Relaxed structures: Ti3Cr3CN5

In Ti3Cr3CN5, every Cr atom was replaced by Al, Si, V or Nb. Each began in the structure of Ti3Cr3CN5, and the atoms and the lattice relaxed within its symmetry.

Ti3Cr3CN5 (P3m1), spin-polarized, relaxed in PBEsol (VASP):
{"group": "P3m1", "cell": {"a": 2.948, "c": 14.194}, "sites": [["C", "1b", "1/3", "2/3", 0.4283], ["Cr", "1a", 0, 0, 0.5007], ["Cr", "1b", "1/3", "2/3", 0.6618], ["Cr", "1c", "2/3", "1/3", 0.8301], ["N", "1a", 0, 0, 0.2519], ["N", "1a", 0, 0, 0.7495], ["N", "1b", "1/3", "2/3", 0.9088], ["N", "1c", "2/3", "1/3", 0.0795], ["N", "1c", "2/3", "1/3", 0.5913], ["Ti", "1a", 0, 0, 0.9929], ["Ti", "1b", "1/3", "2/3", 0.1649], ["Ti", "1c", "2/3", "1/3", 0.3403]]}

Ti3Al3CN5 (P3m1), relaxed in PBEsol (VASP):
{"group": "P3m1", "cell": {"a": 2.937, "c": 14.439}, "sites": [["Al", "1a", 0, 0, 0.5046], ["Al", "1b", "1/3", "2/3", 0.6667], ["Al", "1c", "2/3", "1/3", 0.8282], ["C", "1b", "1/3", "2/3", 0.4208], ["N", "1a", 0, 0, 0.2494], ["N", "1a", 0, 0, 0.7503], ["N", "1b", "1/3", "2/3", 0.9089], ["N", "1c", "2/3", "1/3", 0.0801], ["N", "1c", "2/3", "1/3", 0.5895], ["Ti", "1a", 0, 0, 0.9987], ["Ti", "1b", "1/3", "2/3", 0.1642], ["Ti", "1c", "2/3", "1/3", 0.3386]]}

Ti3Si3CN5 (P3m1), unstable to distortion according to a learned potential, relaxed in PBEsol (VASP):
{"group": "P3m1", "cell": {"a": 2.893, "c": 16.548}, "sites": [["C", "1b", "1/3", "2/3", 0.3856], ["N", "1a", 0, 0, 0.2263], ["N", "1a", 0, 0, 0.7932], ["N", "1b", "1/3", "2/3", 0.9154], ["N", "1c", "2/3", "1/3", 0.0767], ["N", "1c", "2/3", "1/3", 0.6585], ["Si", "1a", 0, 0, 0.443], ["Si", "1b", "1/3", "2/3", 0.6908], ["Si", "1c", "2/3", "1/3", 0.8526], ["Ti", "1a", 0, 0, 0.0064], ["Ti", "1b", "1/3", "2/3", 0.1506], ["Ti", "1c", "2/3", "1/3", 0.3009]]}

Ti3V3CN5 (P3m1), relaxed in PBEsol (VASP):
{"group": "P3m1", "cell": {"a": 2.941, "c": 14.344}, "sites": [["C", "1b", "1/3", "2/3", 0.4247], ["N", "1a", 0, 0, 0.2502], ["N", "1a", 0, 0, 0.7486], ["N", "1b", "1/3", "2/3", 0.9094], ["N", "1c", "2/3", "1/3", 0.0796], ["N", "1c", "2/3", "1/3", 0.5896], ["Ti", "1a", 0, 0, 0.9953], ["Ti", "1b", "1/3", "2/3", 0.1643], ["Ti", "1c", "2/3", "1/3", 0.3385], ["V", "1a", 0, 0, 0.5032], ["V", "1b", "1/3", "2/3", 0.6696], ["V", "1c", "2/3", "1/3", 0.827]]}

Ti3Nb3CN5 (P3m1), unstable to distortion according to a learned potential, relaxed in PBEsol (VASP):
{"group": "P3m1", "cell": {"a": 3.036, "c": 15.057}, "sites": [["C", "1b", "1/3", "2/3", 0.407], ["N", "1a", 0, 0, 0.2442], ["N", "1a", 0, 0, 0.7546], ["N", "1b", "1/3", "2/3", 0.9275], ["N", "1c", "2/3", "1/3", 0.0857], ["N", "1c", "2/3", "1/3", 0.5817], ["Nb", "1a", 0, 0, 0.4919], ["Nb", "1b", "1/3", "2/3", 0.6673], ["Nb", "1c", "2/3", "1/3", 0.8413], ["Ti", "1a", 0, 0, 0.0059], ["Ti", "1b", "1/3", "2/3", 0.1653], ["Ti", "1c", "2/3", "1/3", 0.3274]]}

Ti3Nb3CN5 (P3m1), held on the lattice of Ti3Cr3CN5, relaxed in r2SCAN (VASP):
{"group": "P3m1", "cell": {"a": 2.993, "c": 14.556}, "sites": [["C", "1b", "1/3", "2/3", 0.4061], ["N", "1a", 0, 0, 0.2438], ["N", "1a", 0, 0, 0.7548], ["N", "1b", "1/3", "2/3", 0.9284], ["N", "1c", "2/3", "1/3", 0.0859], ["N", "1c", "2/3", "1/3", 0.5818], ["Nb", "1a", 0, 0, 0.4919], ["Nb", "1b", "1/3", "2/3", 0.6679], ["Nb", "1c", "2/3", "1/3", 0.8413], ["Ti", "1a", 0, 0, 0.0061], ["Ti", "1b", "1/3", "2/3", 0.1651], ["Ti", "1c", "2/3", "1/3", 0.3268]]}

Ti3Nb3CN5 (P3m1), held on the lattice of Ti3Cr3CN5, relaxed in PBEsol (VASP):
{"group": "P3m1", "cell": {"a": 2.948, "c": 14.194}, "sites": [["C", "1b", "1/3", "2/3", 0.4054], ["N", "1a", 0, 0, 0.2439], ["N", "1a", 0, 0, 0.755], ["N", "1b", "1/3", "2/3", 0.9289], ["N", "1c", "2/3", "1/3", 0.0861], ["N", "1c", "2/3", "1/3", 0.5815], ["Nb", "1a", 0, 0, 0.4923], ["Nb", "1b", "1/3", "2/3", 0.668], ["Nb", "1c", "2/3", "1/3", 0.8417], ["Ti", "1a", 0, 0, 0.0067], ["Ti", "1b", "1/3", "2/3", 0.1652], ["Ti", "1c", "2/3", "1/3", 0.3254]]}
